Relaxed structures: Ca2SnGe

Films of Ca2SnGe with (010) faces were cut to different thicknesses. Each has the bulk's composition, and bare surfaces. Indices refer to the conventional cell of the ordered crystal (Amm2). The in-plane lattice was held at the bulk's, and all atoms relaxed.

The (010) surface of Ca2SnGe (Amm2), 4.7 Å film, relaxed in PBE (GPAW):
8
Lattice="11.288 0 0 0 4.2084 0 0 0 15.3533" pbc="T T F"
Ca 7.442 2.104 6.19
Sn 10.69 2.104 6.452
Ca 3.673 0 6.564
Ge 0.771 0 7.521
Ge 6.415 0 7.832
Ca 9.317 0 8.789
Sn 5.046 2.104 8.901
Ca 1.798 2.104 9.163

The (010) surface of Ca2SnGe (Amm2), 7.1 Å film, relaxed in PBE (GPAW):
12
Lattice="11.288 0 0 0 4.2084 0 0 0 17.7066" pbc="T T F"
Sn 10.51 2.104 6.291
Ca 3.875 0 6.57
Ge 0.874 0 6.677
Ca 7.306 2.104 6.725
Ge 6.623 0 8.853
Ca 9.78 0 8.853
Ca 1.476 2.104 8.853
Sn 4.719 2.104 8.853
Ge 0.874 0 11.03
Ca 7.306 2.104 10.982
Ca 3.875 0 11.136
Sn 10.51 2.104 11.416

The (010) surface of Ca2SnGe (Amm2), 9.4 Å film, relaxed in PBE (GPAW):
16
Lattice="11.288 0 0 0 4.2084 0 0 0 20.0599" pbc="T T F"
Ca 3.89 0 6.372
Sn 10.553 2.104 6.371
Ca 7.253 2.104 6.511
Ge 0.878 0 6.861
Ge 6.592 0 8.696
Sn 4.742 2.104 8.706
Ca 9.727 0 8.915
Ca 1.517 2.104 9.017
Ca 7.161 2.104 11.043
Ca 4.083 0 11.145
Ge 0.948 0 11.364
Sn 10.386 2.104 11.354
Ge 6.522 0 13.199
Ca 1.609 2.104 13.549
Ca 9.534 0 13.688
Sn 4.909 2.104 13.689
